Relaxed structures: Pt6GaSn

Hydrostatic pressure was applied to Pt6GaSn. The atoms and the lattice relaxed at each pressure.

Pt6GaSn (Fm-3m), relaxed in r2SCAN (VASP):
{"group": "Fm-3m", "cell": {"a": 7.945}, "sites": [["Ga", "4a", 0, 0, 0], ["Pt", "24d", 0, 0.25, 0.25], ["Sn", "4b", 0, 0, 0.5]]}

Pt6GaSn (Fm-3m), relaxed in PBEsol (VASP):
{"group": "Fm-3m", "cell": {"a": 7.9}, "sites": [["Ga", "4a", 0, 0, 0], ["Pt", "24d", 0, 0.25, 0.25], ["Sn", "4b", 0, 0, 0.5]]}

Pt6GaSn (Fm-3m), relaxed in OFR2 (VASP):
{"group": "Fm-3m", "cell": {"a": 7.909}, "sites": [["Ga", "4a", 0, 0, 0], ["Pt", "24d", 0, 0.25, 0.25], ["Sn", "4b", 0, 0, 0.5]]}

Pt6GaSn (Fm-3m), at 3 GPa, relaxed in r2SCAN (VASP):
{"group": "Fm-3m", "cell": {"a": 7.912}, "sites": [["Ga", "4a", 0, 0, 0], ["Pt", "24d", 0, 0.25, 0.25], ["Sn", "4b", 0, 0, 0.5]]}

Pt6GaSn (Fm-3m), at 3 GPa, relaxed in PBEsol (VASP):
{"group": "Fm-3m", "cell": {"a": 7.868}, "sites": [["Ga", "4a", 0, 0, 0], ["Pt", "24d", 0, 0.25, 0.25], ["Sn", "4b", 0, 0, 0.5]]}

Pt6GaSn (Fm-3m), at 3 GPa, relaxed in OFR2 (VASP):
{"group": "Fm-3m", "cell": {"a": 7.877}, "sites": [["Ga", "4a", 0, 0, 0], ["Pt", "24d", 0, 0.25, 0.25], ["Sn", "4b", 0, 0, 0.5]]}

Pt6GaSn (Fm-3m), at 6 GPa, relaxed in r2SCAN (VASP):
{"group": "Fm-3m", "cell": {"a": 7.881}, "sites": [["Ga", "4a", 0, 0, 0], ["Pt", "24d", 0, 0.25, 0.25], ["Sn", "4b", 0, 0, 0.5]]}

Pt6GaSn (Fm-3m), at 6 GPa, relaxed in PBEsol (VASP):
{"group": "Fm-3m", "cell": {"a": 7.838}, "sites": [["Ga", "4a", 0, 0, 0], ["Pt", "24d", 0, 0.25, 0.25], ["Sn", "4b", 0, 0, 0.5]]}

Pt6GaSn (Fm-3m), at 6 GPa, relaxed in OFR2 (VASP):
{"group": "Fm-3m", "cell": {"a": 7.847}, "sites": [["Ga", "4a", 0, 0, 0], ["Pt", "24d", 0, 0.25, 0.25], ["Sn", "4b", 0, 0, 0.5]]}

Pt6GaSn (Fm-3m), at 9 GPa, relaxed in r2SCAN (VASP):
{"group": "Fm-3m", "cell": {"a": 7.852}, "sites": [["Ga", "4a", 0, 0, 0], ["Pt", "24d", 0, 0.25, 0.25], ["Sn", "4b", 0, 0, 0.5]]}

Pt6GaSn (Fm-3m), at 9 GPa, relaxed in PBEsol (VASP):
{"group": "Fm-3m", "cell": {"a": 7.81}, "sites": [["Ga", "4a", 0, 0, 0], ["Pt", "24d", 0, 0.25, 0.25], ["Sn", "4b", 0, 0, 0.5]]}

Pt6GaSn (Fm-3m), at 9 GPa, relaxed in OFR2 (VASP):
{"group": "Fm-3m", "cell": {"a": 7.818}, "sites": [["Ga", "4a", 0, 0, 0], ["Pt", "24d", 0, 0.25, 0.25], ["Sn", "4b", 0, 0, 0.5]]}

Pt6GaSn (Fm-3m), at 12 GPa, relaxed in r2SCAN (VASP):
{"group": "Fm-3m", "cell": {"a": 7.824}, "sites": [["Ga", "4a", 0, 0, 0], ["Pt", "24d", 0, 0.25, 0.25], ["Sn", "4b", 0, 0, 0.5]]}

Pt6GaSn (Fm-3m), at 12 GPa, relaxed in PBEsol (VASP):
{"group": "Fm-3m", "cell": {"a": 7.784}, "sites": [["Ga", "4a", 0, 0, 0], ["Pt", "24d", 0, 0.25, 0.25], ["Sn", "4b", 0, 0, 0.5]]}

Pt6GaSn (Fm-3m), at 12 GPa, relaxed in OFR2 (VASP):
{"group": "Fm-3m", "cell": {"a": 7.792}, "sites": [["Ga", "4a", 0, 0, 0], ["Pt", "24d", 0, 0.25, 0.25], ["Sn", "4b", 0, 0, 0.5]]}
